W3RuS4 (P-1)

This crystal was derived from Mo3FeS4 (P-1) by replacing Mo by W, then replacing Fe by Ru.

Our DFT code relaxed the cell in r2SCAN, with our DFT code's soft PAW datasets, plane waves to 500 eV, Gaussian smearing of 0.1 eV. A copy was also relaxed with PBEsol (our DFT code) and the machine-learned potential MACE-MPA-0.

Computing times, on virtual CPUs of a shared AMD EPYC server
Method | k-points | One run
r2SCAN (our DFT code) | 5×5×5 | 2.7 min on 1 CPU
r2SCAN (VASP) | 5×5×5 | not given
PBEsol (our DFT code) | 5×5×5 | 94 s on 1 CPU
r2SCAN+rVV10 (our DFT code) | 5×5×5 | 59 s on 2 CPUs
HSE12s (our DFT code) | 3×3×3 | 82 s on 2 CPUs
HSE06 (our DFT code) | 3×3×3 | 91 s on 2 CPUs
MACE-MPA-0 | n/a | under 1 s on 1 CPU
PBEsol+DMFT (w2dynamics) | 6×6×6 | not given
One run is the wall time to compute the 16-atom cell from scratch, at fixed geometry with those k-points, plus any analysis of its bands, orbitals and charges, which differs between methods. DMFT's k-points and times are for primitive cells, which can have fewer atoms, and one run covers its bands and all the iterations of its loop.

The formation energy's elemental references include the S8 molecule. The density of states is a broadened average over interpolated bands, and can be 20% or more from the value at the Fermi level itself.

data_W3RuS4
_symmetry_space_group_name_H-M 'P-1'
_symmetry_Int_Tables_number 2
_cell_length_a 6.391
_cell_length_b 6.416
_cell_length_c 6.48
_cell_angle_alpha 97.79
_cell_angle_beta 100.14
_cell_angle_gamma 91.39
loop_
_atom_site_label
_atom_site_fract_x
_atom_site_fract_y
_atom_site_fract_z
S1 0.1215 0.8509 0.2906
S2 0.7224 0.1904 0.1539
S3 0.3866 0.2603 0.6609
S4 0.2369 0.3543 0.1438
Ru1 0.4026 0.0286 0.178
W1 0.0547 0.2156 0.4052
W2 0.2863 0.5866 0.4738
W3 0.106 0.4612 0.7914

Formation energy (eV/atom): r2SCAN gives −0.386, PBEsol gives −0.405, MACE-MPA-0 gives −0.298
Volume per atom (Å³): r2SCAN gives 16.18, PBEsol gives 15.66, MACE-MPA-0 gives 16.06
Bulk modulus (GPa): PBEsol gives 170, MACE-MPA-0 gives 143
Density of states within 0.4 eV of E_F (states/eV per atom): r2SCAN gives 0.43, PBEsol gives 0.45
Shear modulus (GPa): PBEsol gives 81, MACE-MPA-0 gives 49

It has no band gap in r2SCAN, and the states at the Fermi level are mainly W d and Ru d. Dynamical mean-field theory (PBEsol+DMFT in w2dynamics; U = 4.7 eV and J = 0.62 eV on Ru d; a static U of 3 eV on S p) describes the paramagnet at 600 K. Such results depend on U and J, and some true Mott insulators stay metals. The paramagnet is a Fermi liquid. It has a mass enhancement of 1.1 and no large unscreened d moment.

At 0 K, PBEsol finds no imaginary vibration at the zone centre.